Relaxed structures: W3MoSe8

In W3MoSe8, one W atom in 9 (site 2 of 2) was replaced by Cr or Sb. All runs used one cell of 36 atoms, in which the atoms and the lattice relaxed.

W3MoSe8 (P-6m2), relaxed in rev-vdW-DF2 (VASP):
{"group": "P-6m2", "cell": {"a": 3.303, "c": 26.159}, "sites": [["Mo", "1a", 0, 0, 0], ["Se", "2g", 0, 0, 0.1852], ["Se", "2g", 0, 0, 0.3142], ["Se", "2i", "2/3", "1/3", 0.0641], ["Se", "2i", "2/3", "1/3", 0.4355], ["W", "1b", 0, 0, 0.5], ["W", "2i", "2/3", "1/3", 0.2497]]}

Cr substituting for W (site 2 of 2) in W3MoSe8 (P-6m2), 1 in 9, relaxed in rev-vdW-DF2 (VASP) (doubtful):
{"group": "P-62m", "cell": {"a": 5.71, "c": 26.09}, "sites": [["Cr", "1b", 0, 0, 0.5], ["Mo", "1a", 0, 0, 0], ["Mo", "2c", "1/3", "2/3", 0], ["Se", "2e", 0, 0, 0.1858], ["Se", "2e", 0, 0, 0.3152], ["Se", "4h", "1/3", "2/3", 0.1858], ["Se", "4h", "1/3", "2/3", 0.3154], ["Se", "6i", 0, 0.3221, 0.4372], ["Se", "6i", 0, 0.3333, 0.0644], ["W", "2d", "1/3", "2/3", 0.5], ["W", "6i", 0, 0.3336, 0.2506]]}

Sb substituting for W (site 2 of 2) in W3MoSe8 (P-6m2), 1 in 9, relaxed in rev-vdW-DF2 (VASP):
{"group": "P-62m", "cell": {"a": 5.812, "c": 26.013}, "sites": [["Mo", "1a", 0, 0, 0], ["Mo", "2c", "1/3", "2/3", 0], ["Sb", "1b", 0, 0, 0.5], ["Se", "2e", 0, 0, 0.1852], ["Se", "2e", 0, 0, 0.3137], ["Se", "4h", "1/3", "2/3", 0.1852], ["Se", "4h", "1/3", "2/3", 0.3134], ["Se", "6i", 0, 0.3333, 0.0638], ["Se", "6i", 0, 0.3663, 0.4331], ["W", "2d", "1/3", "2/3", 0.5], ["W", "6i", 0, 0.3332, 0.2494]]}
